Computed properties of Zn2MnNbO6 (P1)

The starting structure is a calculated one from the Alexandria database (agm004950718).

The geometry is from HSE06 (our DFT code, 420 eV cutoff). Values from r2SCAN (our DFT code) and the machine-learned potential MACE-MPA-0 follow a separate relaxation.

Computing times, on virtual CPUs of a shared Intel Xeon server
Method | k-points | One run
HSE06 (our DFT code) | 3×3×3 | 3.7 min on 1 CPU
r2SCAN (our DFT code) | 6×7×6 | 5 min on 2 CPUs
TM (VASP) | 6×7×6 | not given
r2SCAN+rVV10 (our DFT code) | 6×7×6 | 2.4 min on 2 CPUs
r2SCANh (our DFT code) | 3×3×3 | 4.8 min on 1 CPU
MACE-MPA-0 | n/a | under 1 s on 1 CPU
PBEsol+DMFT (w2dynamics) | 8×8×8 | not given
One run is the wall time to compute the 10-atom cell from scratch, at fixed geometry with those k-points, plus any analysis of its bands, orbitals and charges, which differs between methods. Semilocal runs correct the energies, forces and stresses of HSE06 (our DFT code) and r2SCANh (our DFT code) for a coarse k-mesh, and a single run's time leaves them out. DMFT's k-points and times are for primitive cells, which can have fewer atoms, and one run covers its bands and all the iterations of its loop.

The formation energy's elemental references include antiferromagnetic fcc Mn. The HSE06 k-mesh is coarse, which can put its gap about 0.05 eV off. Bulk Zn2MnNbO6 was computed with parallel spins. At its relaxed geometry under PBEsol, the lower of two antiparallel starts ends within 15 meV per magnetic atom, so the true order is left open.

{"space_group": "P1 (No. 1)", "abc_angstrom": [5.051, 5.183, 5.388], "angles": [63.03, 89.66, 62.09], "sites": [["O", "1a", 0.0204, 0.5915, 0.0616], ["O", "1a", 0.1882, 0.9255, 0.6064], ["O", "1a", 0.366, 0.009, 0.0664], ["O", "1a", 0.539, 0.3256, 0.56], ["O", "1a", 0.6561, 0.3131, 0.0802], ["O", "1a", 0.8943, 0.5897, 0.5485], ["Mn", "1a", 0.7637, 0.4788, 0.2871], ["Zn", "1a", 0.9908, 0.0132, 0.9768], ["Zn", "1a", 0.4895, 0.0402, 0.4221], ["Nb", "1a", 0.259, 0.4827, 0.7772]]}

Band gap (eV): HSE06 gives 2.61, r2SCAN gives 0.81
Formation energy (eV/atom): HSE06 gives −2.007, r2SCAN gives −2.155
Spin moment per atom (μB): HSE06 gives 0.40, r2SCAN gives 0.40
Volume per atom (Å³): HSE06 gives 10.72, r2SCAN gives 10.70, MACE-MPA-0 gives 11.36

Dynamical mean-field theory (PBEsol+DMFT in w2dynamics; U = 6.8 eV and J = 0.76 eV on Mn d; a static U of 8 eV on O p) describes the paramagnet at 600 K. Such results depend on U and J, and a gap is typically 0.6 eV off. The paramagnet is an insulator, whose states are 58% Mn d just below the gap and 53% just above. It has a gap of about 1.9 eV and unscreened d moments of up to 3.9 μB.

At 0 K, PBEsol in our DFT code finds no imaginary vibration at the zone centre.